Crystal record: Y8GaSb3Te4 (R-3m)

The starting structure is a calculated one from the Alexandria database (agm004718894).

Method
We optimised the atoms and lattice with plane-wave r2SCAN in VASP, keeping the symmetry. We then ran GAM (VASP) on the result. For comparison we relaxed it with PBEsol (VASP) and the machine-learned potential MACE-MPA-0.

Computing times, on virtual CPUs of a shared Intel Xeon server
Method | k-points | One run
r2SCAN (VASP) | 5×5×5 | not given
r2SCAN (GPAW) | 5×5×5 | 53 min on 8 CPUs
PBEsol (VASP) | 5×5×5 | not given
GAM (VASP) | 5×5×5 | not given
MACE-MPA-0 | n/a | under 1 s on 1 CPU
One run is the wall time to compute the 16-atom cell from scratch, at fixed geometry with those k-points, plus any analysis of its bands, orbitals and charges, which differs between methods.

GAM is a nonseparable gradient functional of the Minnesota family, made for molecules, including those with transition metals. The density of states is a broadened average over interpolated bands, and can be 20% or more from the value at the Fermi level itself.

Structure
The crystal is trigonal (R-3m). Its primitive cell in POSCAR format:
Y8GaSb3Te4
1.0
4.3598 2.5171 7.1493
-4.3598 2.5171 7.1493
0 -5.0343 7.1493
Ga Y Sb Te
1 8 3 4
Direct
0 0 0
0.2541 0.2541 0.2541
0.7459 0.7459 0.7459
0.2357 0.7582 0.2357
0.7643 0.2418 0.7643
0.2357 0.2357 0.7582
0.7643 0.7643 0.2418
0.7582 0.2357 0.2357
0.2418 0.7643 0.7643
0.5 0.5 0
0 0.5 0.5
0.5 0 0.5
0.5 0.5 0.5
0 0 0.5
0.5 0 0
0 0.5 0

Properties
Property | Method and value
Formation energy (eV/atom) | r2SCAN gives −1.458, PBEsol gives −1.259, MACE-MPA-0 gives −1.242
Volume per atom (Å³) | r2SCAN gives 29.42, PBEsol gives 28.11, MACE-MPA-0 gives 29.52
Bulk modulus (GPa) | MACE-MPA-0 gives 55
Density of states within 0.4 eV of E_F (states/eV per atom) | r2SCAN gives 0.29, PBEsol gives 0.33, GAM gives 0.36

It has no band gap in r2SCAN, and the states at the Fermi level are mainly Y d.

Stability
At 0 K, MACE-MPA-0 finds no imaginary vibration at the zone centre.